Relaxed structures: Ni4Cu5Al3

In Ni4Cu5Al3, every Al atom was replaced by Ru, In or Sn. Each began in the structure of Ni4Cu5Al3, and the atoms and the lattice relaxed within its symmetry.

Ni4Cu5Ru3 (P3m1), spin-polarized, unstable to distortion according to a learned potential, relaxed in PBEsol:
{"group": "P3m1", "cell": {"a": 4.051, "c": 9.924}, "sites": [["Cu", "1a", 0, 0, 0.2518], ["Cu", "1b", "1/3", "2/3", 0.1647], ["Cu", "1b", "1/3", "2/3", 0.9135], ["Cu", "1c", "2/3", "1/3", 0.5847], ["Cu", "1c", "2/3", "1/3", 0.8342], ["Ni", "1a", 0, 0, 0.5017], ["Ni", "1a", 0, 0, 0.7512], ["Ni", "1b", "1/3", "2/3", 0.4138], ["Ni", "1c", "2/3", "1/3", 0.0846], ["Ru", "1a", 0, 0, 0.001], ["Ru", "1b", "1/3", "2/3", 0.6628], ["Ru", "1c", "2/3", "1/3", 0.336]]}

Ni4Cu5Ru3 (P3m1), spin-polarized, unstable to distortion according to a learned potential, relaxed in HSE06:
{"group": "P3m1", "cell": {"a": 4.102, "c": 10.111}, "sites": [["Cu", "1a", 0, 0, 0.2475], ["Cu", "1b", "1/3", "2/3", 0.167], ["Cu", "1b", "1/3", "2/3", 0.9155], ["Cu", "1c", "2/3", "1/3", 0.5824], ["Cu", "1c", "2/3", "1/3", 0.8339], ["Ni", "1a", 0, 0, 0.4995], ["Ni", "1a", 0, 0, 0.7513], ["Ni", "1b", "1/3", "2/3", 0.4174], ["Ni", "1c", "2/3", "1/3", 0.084], ["Ru", "1a", 0, 0, 0.0006], ["Ru", "1b", "1/3", "2/3", 0.6664], ["Ru", "1c", "2/3", "1/3", 0.3345]]}

Ni4Cu5In3 (P3m1), unstable to distortion according to a learned potential, relaxed in PBEsol:
{"group": "P3m1", "cell": {"a": 4.193, "c": 10.302}, "sites": [["Cu", "1a", 0, 0, 0.2508], ["Cu", "1b", "1/3", "2/3", 0.1663], ["Cu", "1b", "1/3", "2/3", 0.9141], ["Cu", "1c", "2/3", "1/3", 0.5843], ["Cu", "1c", "2/3", "1/3", 0.8336], ["In", "1a", 0, 0, 0.0003], ["In", "1b", "1/3", "2/3", 0.6629], ["In", "1c", "2/3", "1/3", 0.3368], ["Ni", "1a", 0, 0, 0.5001], ["Ni", "1a", 0, 0, 0.7499], ["Ni", "1b", "1/3", "2/3", 0.4157], ["Ni", "1c", "2/3", "1/3", 0.0852]]}

Ni4Cu5In3 (P3m1), unstable to distortion according to a learned potential, relaxed in HSE06:
{"group": "P3m1", "cell": {"a": 4.231, "c": 10.427}, "sites": [["Cu", "1a", 0, 0, 0.2511], ["Cu", "1b", "1/3", "2/3", 0.1662], ["Cu", "1b", "1/3", "2/3", 0.9132], ["Cu", "1c", "2/3", "1/3", 0.5843], ["Cu", "1c", "2/3", "1/3", 0.8337], ["In", "1a", 0, 0, 0.0004], ["In", "1b", "1/3", "2/3", 0.6616], ["In", "1c", "2/3", "1/3", 0.3379], ["Ni", "1a", 0, 0, 0.5001], ["Ni", "1a", 0, 0, 0.7502], ["Ni", "1b", "1/3", "2/3", 0.4154], ["Ni", "1c", "2/3", "1/3", 0.0857]]}

Ni4Cu5Sn3 (P3m1), unstable to distortion according to a learned potential, relaxed in r2SCAN:
{"group": "P3m1", "cell": {"a": 4.224, "c": 10.324}, "sites": [["Cu", "1a", 0, 0, 0.2507], ["Cu", "1b", "1/3", "2/3", 0.1631], ["Cu", "1b", "1/3", "2/3", 0.9109], ["Cu", "1c", "2/3", "1/3", 0.5892], ["Cu", "1c", "2/3", "1/3", 0.8372], ["Ni", "1a", 0, 0, 0.5005], ["Ni", "1a", 0, 0, 0.75], ["Ni", "1b", "1/3", "2/3", 0.4105], ["Ni", "1c", "2/3", "1/3", 0.0884], ["Sn", "1a", 0, 0, 0.0002], ["Sn", "1b", "1/3", "2/3", 0.659], ["Sn", "1c", "2/3", "1/3", 0.3403]]}

Ni4Cu5Sn3 (P3m1), unstable to distortion according to a learned potential, relaxed in PBEsol:
{"group": "P3m1", "cell": {"a": 4.208, "c": 10.283}, "sites": [["Cu", "1a", 0, 0, 0.2507], ["Cu", "1b", "1/3", "2/3", 0.1628], ["Cu", "1b", "1/3", "2/3", 0.9107], ["Cu", "1c", "2/3", "1/3", 0.5895], ["Cu", "1c", "2/3", "1/3", 0.8373], ["Ni", "1a", 0, 0, 0.5005], ["Ni", "1a", 0, 0, 0.7502], ["Ni", "1b", "1/3", "2/3", 0.41], ["Ni", "1c", "2/3", "1/3", 0.0886], ["Sn", "1a", 0, 0, 0.0003], ["Sn", "1b", "1/3", "2/3", 0.6588], ["Sn", "1c", "2/3", "1/3", 0.3405]]}

Ni4Cu5Sn3 (P3m1), unstable to distortion according to a learned potential, relaxed in HSE06:
{"group": "P3m1", "cell": {"a": 4.241, "c": 10.363}, "sites": [["Cu", "1a", 0, 0, 0.2511], ["Cu", "1b", "1/3", "2/3", 0.1626], ["Cu", "1b", "1/3", "2/3", 0.9102], ["Cu", "1c", "2/3", "1/3", 0.5894], ["Cu", "1c", "2/3", "1/3", 0.8374], ["Ni", "1a", 0, 0, 0.5007], ["Ni", "1a", 0, 0, 0.7502], ["Ni", "1b", "1/3", "2/3", 0.4102], ["Ni", "1c", "2/3", "1/3", 0.0887], ["Sn", "1a", 0, 0, 0.0004], ["Sn", "1b", "1/3", "2/3", 0.6576], ["Sn", "1c", "2/3", "1/3", 0.3414]]}

Ni4Cu5Sn3 (P3m1), held on the lattice of Ni4Cu5Al3, relaxed in r2SCAN:
{"group": "P3m1", "cell": {"a": 4.025, "c": 9.878}, "sites": [["Cu", "1a", 0, 0, 0.25], ["Cu", "1b", "1/3", "2/3", 0.1645], ["Cu", "1b", "1/3", "2/3", 0.9126], ["Cu", "1c", "2/3", "1/3", 0.5873], ["Cu", "1c", "2/3", "1/3", 0.8358], ["Ni", "1a", 0, 0, 0.5003], ["Ni", "1a", 0, 0, 0.7503], ["Ni", "1b", "1/3", "2/3", 0.4124], ["Ni", "1c", "2/3", "1/3", 0.0871], ["Sn", "1a", 0, 0, 0.0001], ["Sn", "1b", "1/3", "2/3", 0.661], ["Sn", "1c", "2/3", "1/3", 0.3386]]}

Ni4Cu5Sn3 (P3m1), held on the lattice of Ni4Cu5Al3, relaxed in PBEsol:
{"group": "P3m1", "cell": {"a": 4.017, "c": 9.859}, "sites": [["Cu", "1a", 0, 0, 0.25], ["Cu", "1b", "1/3", "2/3", 0.1643], ["Cu", "1b", "1/3", "2/3", 0.9125], ["Cu", "1c", "2/3", "1/3", 0.5874], ["Cu", "1c", "2/3", "1/3", 0.8359], ["Ni", "1a", 0, 0, 0.5003], ["Ni", "1a", 0, 0, 0.7504], ["Ni", "1b", "1/3", "2/3", 0.4122], ["Ni", "1c", "2/3", "1/3", 0.0872], ["Sn", "1a", 0, 0, 0.0002], ["Sn", "1b", "1/3", "2/3", 0.6609], ["Sn", "1c", "2/3", "1/3", 0.3387]]}

Ni4Cu5Sn3 (P3m1), held on the lattice of Ni4Cu5Al3, relaxed in HSE06:
{"group": "P3m1", "cell": {"a": 4.044, "c": 9.947}, "sites": [["Cu", "1a", 0, 0, 0.2503], ["Cu", "1b", "1/3", "2/3", 0.1641], ["Cu", "1b", "1/3", "2/3", 0.9118], ["Cu", "1c", "2/3", "1/3", 0.5875], ["Cu", "1c", "2/3", "1/3", 0.8361], ["Ni", "1a", 0, 0, 0.5005], ["Ni", "1a", 0, 0, 0.7505], ["Ni", "1b", "1/3", "2/3", 0.4119], ["Ni", "1c", "2/3", "1/3", 0.0876], ["Sn", "1a", 0, 0, 0.0003], ["Sn", "1b", "1/3", "2/3", 0.6599], ["Sn", "1c", "2/3", "1/3", 0.3396]]}
